Relaxed structures: GaAlAs2

In GaAlAs2, one Al atom in 8 (site 2 of 2) was replaced by Mg or Sn. All runs used one cell of 32 atoms, in which the atoms and the lattice relaxed.

Mg substituting for Al (site 2 of 2) in GaAlAs2 (P3m1), 1 in 8, relaxed in PBEsol (VASP):
{"group": "P3m1", "cell": {"a": 8.008, "c": 13.249}, "sites": [["Al", "1b", "1/3", "2/3", 0.5023], ["Al", "3d", 0.3361, 0.1681, 0.4996], ["Al", "3d", 0.5023, 0.0046, 0.7479], ["As", "1a", 0, 0, 0.4374], ["As", "1a", 0, 0, 0.9444], ["As", "1b", "1/3", "2/3", 0.1846], ["As", "1b", "1/3", "2/3", 0.6889], ["As", "3d", 0.0021, 0.5011, 0.4361], ["As", "3d", 0.3349, 0.1675, 0.1889], ["As", "3d", 0.3409, 0.1705, 0.6831], ["As", "3d", 0.5011, 0.0021, 0.9364], ["Ga", "1a", 0, 0, 0.2518], ["Ga", "1b", "1/3", "2/3", 0.9979], ["Ga", "3d", 0.002, 0.501, 0.2514], ["Ga", "3d", 0.3325, 0.1662, 0.0034], ["Mg", "1a", 0, 0, 0.7521]]}

Sn substituting for Al (site 2 of 2) in GaAlAs2 (P3m1), 1 in 8, relaxed in PBEsol (VASP):
{"group": "P3m1", "cell": {"a": 8.076, "c": 13.182}, "sites": [["Al", "1b", "1/3", "2/3", 0.4984], ["Al", "3d", 0.0038, 0.5019, 0.7528], ["Al", "3d", 0.3364, 0.1682, 0.4953], ["As", "1a", 0, 0, 0.4389], ["As", "1a", 0, 0, 0.9481], ["As", "1b", "1/3", "2/3", 0.188], ["As", "1b", "1/3", "2/3", 0.6868], ["As", "3d", 0.0007, 0.5003, 0.9393], ["As", "3d", 0.0019, 0.5009, 0.4358], ["As", "3d", 0.3336, 0.1668, 0.1895], ["As", "3d", 0.3562, 0.1781, 0.6829], ["Ga", "1a", 0, 0, 0.2499], ["Ga", "1b", "1/3", "2/3", 0.0018], ["Ga", "3d", 0.0009, 0.5004, 0.2485], ["Ga", "3d", 0.3371, 0.1686, 0.0026], ["Sn", "1a", 0, 0, 0.7478]]}
